Relaxed structures: Mg

Biaxial strain was applied to pure Mg in the (11-20) plane. Positive strain is tensile. The atoms and the rest of the lattice relaxed, so that the only stress is the imposed one.

Mg (P63/mmc), -1.2% biaxial strain in the (11-20) plane, relaxed in PBEsol (VASP):
{"group": "Cmcm", "cell": {"a": 3.197, "b": 5.423, "c": 5.109}, "sites": [["Mg", "4c", 0, 0.331, 0.75]]}

Mg (P63/mmc), -3.6% biaxial strain in the (11-20) plane, relaxed in PBEsol (VASP):
{"group": "Cmcm", "cell": {"a": 3.294, "b": 5.291, "c": 4.985}, "sites": [["Mg", "4c", 0, 0.3228, 0.75]]}

Mg (P63/mmc), -3.6% biaxial strain in the (11-20) plane, other dimensions held, relaxed in PBEsol (VASP):
{"group": "Cmcm", "cell": {"a": 3.169, "b": 5.291, "c": 4.985}, "sites": [["Mg", "4c", 0, 0.3285, 0.75]]}
